Relaxed structures: SiO2

In SiO2, every Si atom was replaced by Ge or Sn. Each began in the structure of SiO2, and the atoms and the lattice relaxed within its symmetry.

SiO2 (Cc), relaxed in PBE (CP2K):
{"group": "Cc", "cell": {"a": 5.084, "b": 8.728, "c": 8.38, "beta": 91.56}, "sites": [["O", "4a", 0.1199, 0.3274, 0.5244], ["O", "4a", 0.1364, 0.4491, 0.816], ["O", "4a", 0.2741, 0.2643, 0.2328], ["O", "4a", 0.2754, 0.1618, 0.7752], ["Si", "4a", 0.0746, 0.2952, 0.7119], ["Si", "4a", 0.0769, 0.369, 0.3373]]}

SnO2 (Cc), relaxed in r2SCAN (VASP):
{"group": "Cc", "cell": {"a": 5.668, "b": 9.971, "c": 9.475, "beta": 90.88}, "sites": [["O", "4a", 0.2586, 0.3762, 0.7134], ["O", "4a", 0.2606, 0.2268, 0.2966], ["O", "4a", 0.3249, 0.1808, 0.9779], ["O", "4a", 0.3438, 0.0746, 0.664], ["Sn", "4a", 0.4253, 0.1145, 0.161], ["Sn", "4a", 0.4296, 0.2219, 0.7893]]}

SnO2 (Cc), relaxed in PBEsol (VASP):
{"group": "Cc", "cell": {"a": 5.611, "b": 9.986, "c": 9.47, "beta": 90.28}, "sites": [["O", "4a", 0.2657, 0.3725, 0.709], ["O", "4a", 0.2664, 0.2341, 0.299], ["O", "4a", 0.314, 0.1838, 0.9792], ["O", "4a", 0.3401, 0.0694, 0.6649], ["Sn", "4a", 0.4269, 0.1194, 0.161], ["Sn", "4a", 0.4298, 0.2169, 0.7893]]}

SnO2 (Cc), relaxed in PBE (CP2K):
{"group": "Cc", "cell": {"a": 5.753, "b": 10.13, "c": 9.579, "beta": 90.11}, "sites": [["O", "4a", 0.2609, 0.2321, 0.2006], ["O", "4a", 0.2612, 0.3701, 0.7894], ["O", "4a", 0.3148, 0.1839, 0.5205], ["O", "4a", 0.3478, 0.069, 0.8374], ["Sn", "4a", 0.428, 0.1205, 0.3387], ["Sn", "4a", 0.4301, 0.2162, 0.7111]]}
